Relaxed structures: Sc5NiAg4

Films of Sc5NiAg4 with (110) faces were cut to different thicknesses. Each has the bulk's composition, and bare surfaces. Indices refer to the conventional cell of the ordered crystal (P4/mmm). The in-plane lattice was held at the bulk's, and all atoms relaxed.

The (110) surface of Sc5NiAg4 (P4/mmm), 4.6 Å film, relaxed in r2SCAN:
20
Lattice="17.3505 0 0 0 4.6859 0 0 0 15.3156" pbc="T T F"
Sc 0 2.343 6.439
Sc 3.512 2.343 6.46
Sc 7.128 2.343 6.517
Sc 10.223 2.343 6.517
Sc 13.839 2.343 6.46
Ag 1.743 0 6.692
Ag 5.268 0 6.698
Ag 12.082 0 6.698
Ag 15.607 0 6.692
Ni 8.675 0 6.909
Ni 8.675 2.343 8.406
Ag 1.743 2.343 8.624
Ag 5.268 2.343 8.617
Ag 12.082 2.343 8.617
Ag 15.607 2.343 8.624
Sc 7.128 0 8.799
Sc 10.223 0 8.799
Sc 0 0 8.877
Sc 3.512 0 8.856
Sc 13.839 0 8.856

The (110) surface of Sc5NiAg4 (P4/mmm), 4.6 Å film, relaxed in PBEsol:
20
Lattice="17.2607 0 0 0 4.6319 0 0 0 15.3156" pbc="T T F"
Sc 0 2.316 6.44
Sc 3.503 2.316 6.455
Sc 7.092 2.316 6.514
Sc 10.169 2.316 6.514
Sc 13.758 2.316 6.455
Ag 1.741 0 6.719
Ag 5.246 0 6.719
Ag 12.015 0 6.719
Ag 15.52 0 6.719
Ni 8.63 0 6.916
Ni 8.63 2.316 8.4
Ag 1.741 2.316 8.597
Ag 5.246 2.316 8.597
Ag 12.015 2.316 8.597
Ag 15.52 2.316 8.597
Sc 7.092 0 8.801
Sc 10.169 0 8.801
Sc 0 0 8.875
Sc 3.503 0 8.86
Sc 13.758 0 8.86

The (110) surface of Sc5NiAg4 (P4/mmm), 6.9 Å film, relaxed in r2SCAN:
30
Lattice="17.3505 0 0 0 4.6859 0 0 0 17.6311" pbc="T T F"
Sc 0 2.343 6.384
Sc 3.495 2.343 6.428
Sc 13.856 2.343 6.428
Ag 1.75 0 6.596
Ag 15.6 0 6.596
Sc 7.149 2.343 6.585
Sc 10.201 2.343 6.585
Ag 5.29 0 6.659
Ag 12.06 0 6.659
Ni 8.675 0 6.846
Sc 0 0 8.816
Sc 3.49 0 8.816
Sc 7.139 0 8.816
Sc 10.212 0 8.816
Sc 13.861 0 8.816
Ag 1.736 2.343 8.816
Ag 5.214 2.343 8.816
Ni 8.675 2.343 8.816
Ag 12.137 2.343 8.816
Ag 15.614 2.343 8.816
Ni 8.675 0 10.785
Ag 1.75 0 11.035
Ag 5.29 0 10.972
Ag 12.06 0 10.972
Ag 15.6 0 11.035
Sc 7.149 2.343 11.046
Sc 10.201 2.343 11.046
Sc 0 2.343 11.247
Sc 3.495 2.343 11.203
Sc 13.856 2.343 11.203

The (110) surface of Sc5NiAg4 (P4/mmm), 6.9 Å film, relaxed in PBEsol:
30
Lattice="17.2607 0 0 0 4.6319 0 0 0 17.6311" pbc="T T F"
Sc 0 2.316 6.413
Sc 3.488 2.316 6.445
Sc 13.773 2.316 6.445
Ag 1.746 0 6.636
Ag 15.515 0 6.636
Sc 7.112 2.316 6.597
Sc 10.148 2.316 6.597
Ag 5.268 0 6.686
Ag 11.993 0 6.686
Ni 8.63 0 6.858
Sc 0 0 8.816
Sc 3.481 0 8.816
Sc 7.104 0 8.816
Sc 10.157 0 8.816
Sc 13.78 0 8.816
Ag 1.739 2.316 8.816
Ag 5.196 2.316 8.816
Ni 8.63 2.316 8.816
Ag 12.065 2.316 8.816
Ag 15.522 2.316 8.816
Ni 8.63 0 10.773
Ag 5.268 0 10.946
Ag 11.993 0 10.946
Ag 1.746 0 10.995
Ag 15.515 0 10.995
Sc 7.112 2.316 11.034
Sc 10.148 2.316 11.034
Sc 0 2.316 11.218
Sc 3.488 2.316 11.186
Sc 13.773 2.316 11.186

The (110) surface of Sc5NiAg4 (P4/mmm), 9.3 Å film, relaxed in r2SCAN:
40
Lattice="17.3505 0 0 0 4.6859 0 0 0 19.9467" pbc="T T F"
Sc 0 2.343 6.265
Sc 3.525 2.343 6.361
Sc 13.825 2.343 6.361
Ag 1.74 0 6.552
Ag 15.61 0 6.552
Sc 7.141 2.343 6.577
Sc 10.209 2.343 6.577
Ag 5.306 0 6.682
Ag 12.044 0 6.682
Ni 8.675 0 6.919
Ag 1.717 2.343 8.594
Ni 8.675 2.343 8.637
Ag 15.634 2.343 8.594
Ag 5.211 2.343 8.731
Ag 12.14 2.343 8.731
Sc 0 0 8.802
Sc 3.456 0 8.807
Sc 13.895 0 8.807
Sc 7.143 0 8.881
Sc 10.208 0 8.881
Sc 0 2.343 11.145
Sc 3.456 2.343 11.14
Sc 7.143 2.343 11.065
Sc 10.208 2.343 11.065
Sc 13.895 2.343 11.14
Ag 5.211 0 11.216
Ag 12.14 0 11.216
Ni 8.675 0 11.31
Ag 1.717 0 11.352
Ag 15.634 0 11.352
Ni 8.675 2.343 13.028
Ag 5.306 2.343 13.265
Ag 12.044 2.343 13.265
Sc 7.141 0 13.369
Sc 10.209 0 13.369
Ag 1.74 2.343 13.395
Ag 15.61 2.343 13.395
Sc 3.525 0 13.586
Sc 13.825 0 13.586
Sc 0 0 13.681

The (110) surface of Sc5NiAg4 (P4/mmm), 9.3 Å film, relaxed in PBEsol:
40
Lattice="17.2607 0 0 0 4.6319 0 0 0 19.9467" pbc="T T F"
Sc 0 2.316 6.306
Sc 3.519 2.316 6.389
Sc 13.741 2.316 6.389
Ag 1.735 0 6.604
Ag 15.526 0 6.604
Sc 7.105 2.316 6.591
Sc 10.156 2.316 6.591
Ag 5.283 0 6.725
Ag 11.978 0 6.725
Ni 8.63 0 6.942
Ag 1.717 2.316 8.598
Ni 8.63 2.316 8.636
Ag 15.544 2.316 8.598
Ag 5.192 2.316 8.736
Ag 12.069 2.316 8.736
Sc 0 0 8.826
Sc 3.444 0 8.828
Sc 13.817 0 8.828
Sc 7.108 0 8.895
Sc 10.153 0 8.895
Sc 0 2.316 11.121
Sc 3.444 2.316 11.119
Sc 7.108 2.316 11.051
Sc 10.153 2.316 11.051
Sc 13.817 2.316 11.119
Ag 5.192 0 11.21
Ag 12.069 0 11.21
Ag 1.717 0 11.349
Ni 8.63 0 11.311
Ag 15.544 0 11.349
Ni 8.63 2.316 13.005
Ag 5.283 2.316 13.221
Ag 11.978 2.316 13.221
Ag 1.735 2.316 13.342
Ag 15.526 2.316 13.342
Sc 7.105 0 13.356
Sc 10.156 0 13.356
Sc 0 0 13.641
Sc 3.519 0 13.558
Sc 13.741 0 13.558
